Relaxed structures: YAl2N3

A uniaxial stress strained YAl2N3 along [010]. Positive strain is tensile. Indices refer to the conventional cell of the ordered crystal (Cmc21). The atoms and the rest of the lattice relaxed, so that the only stress is the imposed one.

YAl2N3 (Cmc21), -2% uniaxial strain along [010], relaxed in PBEsol (Quantum ESPRESSO):
{"group": "Cmc2_1", "cell": {"a": 10.21, "b": 5.632, "c": 5.134}, "sites": [["Al", "8b", 0.1753, 0.1677, 0.9898], ["N", "4a", 0, 0.2906, 0.9338], ["N", "8b", 0.1924, 0.14, 0.354], ["Y", "4a", 0, 0.3035, 0.4666]]}

YAl2N3 (Cmc21), -1% uniaxial strain along [010], relaxed in PBEsol (Quantum ESPRESSO):
{"group": "Cmc2_1", "cell": {"a": 10.165, "b": 5.69, "c": 5.12}, "sites": [["Al", "8b", 0.1752, 0.1667, 0.9895], ["N", "4a", 0, 0.2914, 0.9333], ["N", "8b", 0.1925, 0.1393, 0.3551], ["Y", "4a", 0, 0.3057, 0.4655]]}

YAl2N3 (Cmc21), +1% uniaxial strain along [010], relaxed in PBEsol (Quantum ESPRESSO):
{"group": "Cmc2_1", "cell": {"a": 10.082, "b": 5.805, "c": 5.092}, "sites": [["Al", "8b", 0.1749, 0.1648, 0.9887], ["N", "4a", 0, 0.293, 0.9325], ["N", "8b", 0.1928, 0.1379, 0.3574], ["Y", "4a", 0, 0.3097, 0.4634]]}

YAl2N3 (Cmc21), +2% uniaxial strain along [010], relaxed in PBEsol (Quantum ESPRESSO):
{"group": "Cmc2_1", "cell": {"a": 10.043, "b": 5.862, "c": 5.076}, "sites": [["Al", "8b", 0.1748, 0.164, 0.0118], ["N", "4a", 0, 0.2937, 0.0678], ["N", "8b", 0.1928, 0.1374, 0.6415], ["Y", "4a", 0, 0.3115, 0.5376]]}

YAl2N3 (Cmc21), +2% uniaxial strain along [010], other dimensions held, relaxed in PBEsol (Quantum ESPRESSO):
{"group": "Cmc2_1", "cell": {"a": 10.122, "b": 5.862, "c": 5.106}, "sites": [["Al", "8b", 0.1749, 0.1641, 0.0114], ["N", "4a", 0, 0.2932, 0.068], ["N", "8b", 0.1926, 0.1381, 0.6418], ["Y", "4a", 0, 0.3107, 0.5376]]}
